Crystal record: Ba2LaAu (Pmmn)

Ba2LaAu was modelled from Ba2CaAu (Pmmn) by replacing Ca by La.

How was it computed?
The geometry is from r2SCAN (VASP, 520 eV cutoff) under symmetry constraints. Single-point runs followed with SG4 (VASP). Values from PBEsol (VASP) and the machine-learned potential PET-OMat-S follow a separate relaxation.

Computing times, on virtual CPUs of a shared AMD EPYC server
Method | k-points | One run
r2SCAN (VASP) | 10×4×6 | not given
r2SCAN (GPAW) | 10×4×6 | 79 min on 8 CPUs
PBEsol (VASP) | 10×4×6 | not given
SG4 (VASP) | 10×4×6 | not given
PET-OMat-S | n/a | under 1 s on 1 CPU
One run is the wall time to compute the 8-atom cell from scratch, at fixed geometry with those k-points, plus any analysis of its bands, orbitals and charges, which differs between methods.

SG4 is a GGA for solids, built on the semiclassical atom's expansion to fourth order. The density of states is a broadened average over interpolated bands, and can be 20% or more from the value at the Fermi level itself.

Where are the atoms?
The crystal is orthorhombic (Pmmn). Its primitive cell in extended XYZ format, in Å:
8
Lattice="0 0 4.2062 11.5824 0 0 0 7.3847 0" pbc="T T T"
La 5.791 5.455 2.103
La 0 1.93 0
Ba 3.699 1.727 2.103
Ba 2.093 5.657 0
Ba 7.884 1.727 2.103
Ba 9.49 5.657 0
Au 0 7.26 2.103
Au 5.791 0.124 0

What does the calculation predict?
Method | Formation energy (eV/atom) | Volume per atom (Å³) | Bulk modulus (GPa) | Density of states at E_F (states/eV per atom)
r2SCAN | −0.302 | 44.97 | n/a | 1.36
PBEsol | −0.235 | 41.58 | n/a | 1.43
PET-OMat-S | −0.275 | 45.15 | 15 | n/a
SG4 | n/a | n/a | n/a | 1.47

It has no band gap in r2SCAN.

What is known of its stability?
At 0 K, PET-OMat-S finds no imaginary vibration in a supercell of 64 atoms.